Relaxed structures: MgZrZnSn

In MgZrZnSn, every Mg atom was replaced by Al, Ag or Cd. Each began in the structure of MgZrZnSn, and the atoms and the lattice relaxed within its symmetry.

MgZrZnSn (Pmmm), relaxed in PBEsol (our DFT code):
{"group": "Pmmm", "cell": {"a": 4.148, "b": 4.245, "c": 4.344}, "sites": [["Mg", "1a", 0, 0, 0], ["Sn", "1d", 0.5, 0, 0.5], ["Zn", "1f", 0.5, 0.5, 0], ["Zr", "1g", 0, 0.5, 0.5]]}

MgZrZnSn (Pmmm), relaxed in SOGGA (VASP):
{"group": "Pmmm", "cell": {"a": 4.144, "b": 4.233, "c": 4.327}, "sites": [["Mg", "1a", 0, 0, 0], ["Sn", "1d", 0.5, 0, 0.5], ["Zn", "1f", 0.5, 0.5, 0], ["Zr", "1g", 0, 0.5, 0.5]]}

MgZrZnSn (Pmmm), relaxed in r2SCAN+D3(BJ)-ATM (our DFT code):
{"group": "Pmmm", "cell": {"a": 4.167, "b": 4.262, "c": 4.347}, "sites": [["Mg", "1a", 0, 0, 0], ["Sn", "1d", 0.5, 0, 0.5], ["Zn", "1f", 0.5, 0.5, 0], ["Zr", "1g", 0, 0.5, 0.5]]}

AlZrZnSn (Pmmm), relaxed in SOGGA (VASP):
{"group": "Pmmm", "cell": {"a": 4.075, "b": 4.084, "c": 4.349}, "sites": [["Al", "1a", 0, 0, 0], ["Sn", "1d", 0.5, 0, 0.5], ["Zn", "1g", 0, 0.5, 0.5], ["Zr", "1f", 0.5, 0.5, 0]]}

AlZrZnSn (Pmmm), relaxed in r2SCAN+D3(BJ)-ATM (our DFT code):
{"group": "Pmmm", "cell": {"a": 4.098, "b": 4.118, "c": 4.358}, "sites": [["Al", "1a", 0, 0, 0], ["Sn", "1d", 0.5, 0, 0.5], ["Zn", "1g", 0, 0.5, 0.5], ["Zr", "1f", 0.5, 0.5, 0]]}

AgZrZnSn (Pmmm), relaxed in SOGGA (VASP):
{"group": "Pmmm", "cell": {"a": 4.075, "b": 4.185, "c": 4.305}, "sites": [["Ag", "1a", 0, 0, 0], ["Sn", "1d", 0.5, 0, 0.5], ["Zn", "1f", 0.5, 0.5, 0], ["Zr", "1g", 0, 0.5, 0.5]]}

AgZrZnSn (Pmmm), relaxed in r2SCAN+D3(BJ)-ATM (our DFT code):
{"group": "Pmmm", "cell": {"a": 4.103, "b": 4.211, "c": 4.364}, "sites": [["Ag", "1a", 0, 0, 0], ["Sn", "1d", 0.5, 0, 0.5], ["Zn", "1f", 0.5, 0.5, 0], ["Zr", "1g", 0, 0.5, 0.5]]}

CdZrZnSn (Pmmm), relaxed in PBEsol (our DFT code):
{"group": "Pmmm", "cell": {"a": 4.178, "b": 4.235, "c": 4.362}, "sites": [["Cd", "1a", 0, 0, 0], ["Sn", "1d", 0.5, 0, 0.5], ["Zn", "1f", 0.5, 0.5, 0], ["Zr", "1g", 0, 0.5, 0.5]]}

CdZrZnSn (Pmmm), relaxed in SOGGA (VASP):
{"group": "Pmmm", "cell": {"a": 4.168, "b": 4.221, "c": 4.342}, "sites": [["Cd", "1a", 0, 0, 0], ["Sn", "1d", 0.5, 0, 0.5], ["Zn", "1f", 0.5, 0.5, 0], ["Zr", "1g", 0, 0.5, 0.5]]}

CdZrZnSn (Pmmm), relaxed in r2SCAN+D3(BJ)-ATM (our DFT code):
{"group": "Pmmm", "cell": {"a": 4.199, "b": 4.255, "c": 4.382}, "sites": [["Cd", "1a", 0, 0, 0], ["Sn", "1d", 0.5, 0, 0.5], ["Zn", "1f", 0.5, 0.5, 0], ["Zr", "1g", 0, 0.5, 0.5]]}

AgZrZnSn (Pmmm), held on the lattice of MgZrZnSn, relaxed in r2SCAN (our DFT code):
{"group": "Pmmm", "cell": {"a": 4.181, "b": 4.281, "c": 4.372}, "sites": [["Ag", "1a", 0, 0, 0], ["Sn", "1d", 0.5, 0, 0.5], ["Zn", "1f", 0.5, 0.5, 0], ["Zr", "1g", 0, 0.5, 0.5]]}

AgZrZnSn (Pmmm), held on the lattice of MgZrZnSn, relaxed in PBEsol (our DFT code):
{"group": "Pmmm", "cell": {"a": 4.148, "b": 4.245, "c": 4.344}, "sites": [["Ag", "1a", 0, 0, 0], ["Sn", "1d", 0.5, 0, 0.5], ["Zn", "1f", 0.5, 0.5, 0], ["Zr", "1g", 0, 0.5, 0.5]]}

AgZrZnSn (Pmmm), held on the lattice of MgZrZnSn, relaxed in SOGGA (VASP):
{"group": "Pmmm", "cell": {"a": 4.144, "b": 4.233, "c": 4.327}, "sites": [["Ag", "1a", 0, 0, 0], ["Sn", "1d", 0.5, 0, 0.5], ["Zn", "1f", 0.5, 0.5, 0], ["Zr", "1g", 0, 0.5, 0.5]]}

AgZrZnSn (Pmmm), held on the lattice of MgZrZnSn, relaxed in r2SCAN+D3(BJ)-ATM (our DFT code):
{"group": "Pmmm", "cell": {"a": 4.167, "b": 4.262, "c": 4.347}, "sites": [["Ag", "1a", 0, 0, 0], ["Sn", "1d", 0.5, 0, 0.5], ["Zn", "1f", 0.5, 0.5, 0], ["Zr", "1g", 0, 0.5, 0.5]]}
